Crystal record: MgCo6Ge2Si4 (P6/mmm)

The starting structure is that of MgNi6Si6 (Cmmm), with Ni replaced by Co, and the Si on one of its sites replaced by Ge.

VASP relaxed the atoms and the lattice in PBE, with PBE PAW potentials (Mg, Si, Co, Ge_d), a 520 eV cutoff, Gaussian smearing of 0.1 eV and 6×6×4 k-points along the computed cell's own vectors. The spins are collinear and spin–orbit coupling is left out, so no moment has an orbital part. An atom's moment is the part within a sphere round it, so the atoms' moments needn't add up to the cell's.

Computing times, on virtual CPUs of a shared server
Method | k-points | Work | Runs | Total CPU time
PBE (VASP) | 6×6×4 | 1 cell of 13 atoms, relaxed | 5 | 1.9 h
A total includes any relaxation, mostly from another method's geometry, and further runs for band edges, spin states, other properties or references, whose cells and meshes can differ.

A machine-learned potential finds that the relaxed structure, once disturbed, distorts and gains about 15 meV per atom or more. The PBE formation energy is against the pure elements, each relaxed by the same method, and has no fitted corrections. In a test on known compounds, such values lay typically 0.05 eV per atom from measured enthalpies, and over 0.18 in one case of ten. It doesn't show whether the crystal is stable against other compounds.

The crystal is hexagonal, P6/mmm (No. 191), with a = 4.949 Å, c = 7.570 Å. These and the sites are of the conventional cell, and the computed one has 13 atoms.

Element | Site | Position | Spin moment in PBE (μB)
Mg | 1a | 0, 0, 0 | 0.00
Si | 2e | 0, 0, 0.3391 | 0.00
Si | 2c | 1/3, 2/3, 0 | 0.00
Co | 6i | 0, 1/2, 0.2425 | 0.00
Ge | 2d | 1/3, 2/3, 1/2 | 0.00

Net spin moment of the 13-atom cell: PBE gives 0.00 μB
Formation energy: PBE gives −0.371 eV/atom
Volume: PBE gives 12.35 Å³ per atom

In PBE the state given has no atom with a moment of 0.1 μB or more, and no gap or one of under 0.1 eV. Its spins started with sizes of 2.5 μB on Co. The crystal was first relaxed from a start with parallel spins, and two other patterns of signs were then tried at that geometry. Both ended with much the same moments as the first. An order that wasn't tried may lie lower. The relaxation kept the symmetry of the atoms and their starting spins. Any distortions of under 0.02 Å were then averaged out. The crystal started in the space group Cmmm and ended in P6/mmm.